Relaxed structures: Sc3In3GaN7

In Sc3In3GaN7, every Ga atom was replaced by B or Al. Each began in the structure of Sc3In3GaN7, and the atoms and the lattice relaxed within its symmetry.

Sc3In3BN7 (R3m), unstable to distortion according to a learned potential, relaxed in PBEsol:
{"group": "R3m", "cell": {"a": 3.142, "c": 53.793}, "sites": [["B", "3a", 0, 0, 0.7136], ["In", "3a", 0, 0, 0.003], ["In", "3a", 0, 0, 0.142], ["In", "3a", 0, 0, 0.4241], ["N", "3a", 0, 0, 0.0639], ["N", "3a", 0, 0, 0.2151], ["N", "3a", 0, 0, 0.3631], ["N", "3a", 0, 0, 0.5011], ["N", "3a", 0, 0, 0.6438], ["N", "3a", 0, 0, 0.7831], ["N", "3a", 0, 0, 0.9298], ["Sc", "3a", 0, 0, 0.2873], ["Sc", "3a", 0, 0, 0.5725], ["Sc", "3a", 0, 0, 0.8576]]}

Sc3In3AlN7 (R3m), relaxed in r2SCAN:
{"group": "R3m", "cell": {"a": 3.19, "c": 54.671}, "sites": [["Al", "3a", 0, 0, 0.2863], ["In", "3a", 0, 0, 0.5737], ["In", "3a", 0, 0, 0.857], ["In", "3a", 0, 0, 0.999], ["N", "3a", 0, 0, 0.0709], ["N", "3a", 0, 0, 0.2154], ["N", "3a", 0, 0, 0.3575], ["N", "3a", 0, 0, 0.4985], ["N", "3a", 0, 0, 0.6398], ["N", "3a", 0, 0, 0.7851], ["N", "3a", 0, 0, 0.9329], ["Sc", "3a", 0, 0, 0.1422], ["Sc", "3a", 0, 0, 0.428], ["Sc", "3a", 0, 0, 0.7138]]}

Sc3In3AlN7 (R3m), relaxed in PBEsol:
{"group": "R3m", "cell": {"a": 3.18, "c": 54.447}, "sites": [["Al", "3a", 0, 0, 0.7136], ["In", "3a", 0, 0, 0.0008], ["In", "3a", 0, 0, 0.1433], ["In", "3a", 0, 0, 0.4263], ["N", "3a", 0, 0, 0.067], ["N", "3a", 0, 0, 0.215], ["N", "3a", 0, 0, 0.3601], ["N", "3a", 0, 0, 0.5019], ["N", "3a", 0, 0, 0.6421], ["N", "3a", 0, 0, 0.7848], ["N", "3a", 0, 0, 0.929], ["Sc", "3a", 0, 0, 0.286], ["Sc", "3a", 0, 0, 0.572], ["Sc", "3a", 0, 0, 0.858]]}
